Co4B6O13 (I-43m)

The starting structure is Materials Project mp-19343.

Method
VASP relaxed the atoms and the lattice in PBE+U, with PBE PAW potentials (B, O, Co), a 520 eV cutoff, Gaussian smearing of 0.05 eV, U = 3.32 eV on Co d and 4×4×4 k-points along the computed cell's own vectors. r2SCAN was run once at that geometry, with no U, from the same starting spins. The spins are collinear and spin–orbit coupling is left out, so no moment has an orbital part. An atom's moment is the part within a sphere round it, so the atoms' moments needn't add up to the cell's. In a test, such moments on V to Ni lay typically 0.2 to 0.4 μB from measured ordered moments. In a test, a search of spin orders like the one below ended with antiparallel spins for three in four known antiferromagnets, and with parallel ones for seven in eight ferromagnets.

Computing times, on virtual CPUs of a shared server
Method | k-points | Work | Runs | Total CPU time
PBE+U (VASP) | 4×4×4 | 1 cell of 23 atoms, relaxed | 6 | 60 min
r2SCAN (VASP) | 4×4×4 | 1 cell of 23 atoms, fixed geometry | 1 | 45 min
A total includes any relaxation, mostly from another method's geometry, and further runs for band edges, spin states, other properties or references, whose cells and meshes can differ.

The PBE+U formation energy is against the pure elements, each relaxed by the same method but with no U on Co. It includes the fitted corrections of Wang et al. (2021) that the Materials Project uses: −0.687 eV for each O and −1.638 eV for each Co. In a test on known compounds, such values lay typically 0.05 eV per atom from measured enthalpies, and over 0.18 in one case of ten. It doesn't show whether the crystal is stable against other compounds.

Results
Net spin moment of the 23-atom cell: PBE+U gives 0.00 μB, r2SCAN gives 0.00 μB
Formation energy: PBE+U gives −2.358 eV/atom
Volume: PBE+U gives 9.31 Å³ per atom

In PBE+U the state given has antiparallel spins that cancel, and a gap at the computed k-points. Its spins started with sizes of 4 μB on Co. The crystal was first relaxed from a start with parallel spins, and two other patterns of signs were then tried at that geometry. The lower lay 15 meV per atom of Co below the first state, so it was relaxed in its turn and is the one given. The first had parallel spins, with a net moment of 12.00 μB for this cell. An order that wasn't tried may lie lower. The relaxation kept the symmetry of the atoms and their starting spins. Any distortions of under 0.02 Å were then averaged out.

Structure
The crystal is cubic (I-43m). Its 23-atom cell in JSON:
{"lattice_angstrom": [[-3.7691, 3.7691, 3.7691], [3.7691, -3.7691, 3.7691], [3.7691, 3.7691, -3.7691]], "species": ["B", "B", "B", "B", "B", "B", "O", "O", "O", "O", "O", "O", "O", "O", "O", "O", "O", "O", "O", "Co", "Co", "Co", "Co"], "fractional": [[0.75, 0.25, 0.5], [0.75, 0.5, 0.25], [0.25, 0.5, 0.75], [0.5, 0.75, 0.25], [0.5, 0.25, 0.75], [0.25, 0.75, 0.5], [0.0, 0.0, 0.0], [0.5573, 0.2815, 0.5573], [0.4427, 0.0, 0.7242], [0.7242, 0.4427, 0.0], [0.7242, 0.0, 0.4427], [0.7185, 0.2758, 0.2758], [0.0, 0.4427, 0.7242], [0.0, 0.7242, 0.4427], [0.4427, 0.7242, 0.0], [0.5573, 0.5573, 0.2815], [0.2815, 0.5573, 0.5573], [0.2758, 0.7185, 0.2758], [0.2758, 0.2758, 0.7185], [0.0, 0.0, 0.6932], [0.3068, 0.3068, 0.3068], [0.0, 0.6932, 0.0], [0.6932, 0.0, 0.0]]}

Spin moments in μB, in the same order of atoms:
PBE+U: 0.00 0.00 0.00 0.00 0.00 0.00 0.00 0.04 −0.04 −0.04 0.04 −0.04 −0.04 0.04 −0.04 0.04 0.04 −0.04 0.04 2.70 2.70 −2.70 −2.70
r2SCAN: 0.00 0.00 0.00 0.00 0.00 0.00 0.00 0.05 −0.05 −0.05 0.05 −0.05 −0.05 0.05 −0.05 0.05 0.05 −0.05 0.05 2.64 2.64 −2.64 −2.64

Experiment
The measured lattice constant a is 7.4825 Å (Rowsell et al., 2003), while PBE+U gives 7.538 Å.